Relaxed structures: Li2AgGe

Hydrostatic pressure was applied to Li2AgGe. The atoms and the lattice relaxed at each pressure.

Li2AgGe (R-3m), relaxed in PBE:
{"group": "R-3m", "cell": {"a": 4.48, "c": 43.089}, "sites": [["Ag", "6c", 0, 0, 0.0348], ["Ag", "6c", 0, 0, 0.2194], ["Ge", "6c", 0, 0, 0.2831], ["Ge", "6c", 0, 0, 0.4702], ["Li", "6c", 0, 0, 0.0962], ["Li", "6c", 0, 0, 0.1577], ["Li", "6c", 0, 0, 0.3456], ["Li", "6c", 0, 0, 0.4072]]}

Li2AgGe (R-3m), at 1.5 GPa, relaxed in PBE:
{"group": "R-3m", "cell": {"a": 4.44, "c": 42.681}, "sites": [["Ag", "6c", 0, 0, 0.0346], ["Ag", "6c", 0, 0, 0.2194], ["Ge", "6c", 0, 0, 0.2831], ["Ge", "6c", 0, 0, 0.4701], ["Li", "6c", 0, 0, 0.0961], ["Li", "6c", 0, 0, 0.1575], ["Li", "6c", 0, 0, 0.3455], ["Li", "6c", 0, 0, 0.4072]]}

Li2AgGe (R-3m), at 3 GPa, relaxed in PBE:
{"group": "R-3m", "cell": {"a": 4.405, "c": 42.326}, "sites": [["Ag", "6c", 0, 0, 0.0344], ["Ag", "6c", 0, 0, 0.2194], ["Ge", "6c", 0, 0, 0.2831], ["Ge", "6c", 0, 0, 0.47], ["Li", "6c", 0, 0, 0.0961], ["Li", "6c", 0, 0, 0.1574], ["Li", "6c", 0, 0, 0.3455], ["Li", "6c", 0, 0, 0.4072]]}

Li2AgGe (R-3m), at 6 GPa, relaxed in PBE:
{"group": "R-3m", "cell": {"a": 4.344, "c": 41.727}, "sites": [["Ag", "6c", 0, 0, 0.0343], ["Ag", "6c", 0, 0, 0.2193], ["Ge", "6c", 0, 0, 0.2831], ["Ge", "6c", 0, 0, 0.4699], ["Li", "6c", 0, 0, 0.096], ["Li", "6c", 0, 0, 0.1572], ["Li", "6c", 0, 0, 0.3454], ["Li", "6c", 0, 0, 0.4071]]}
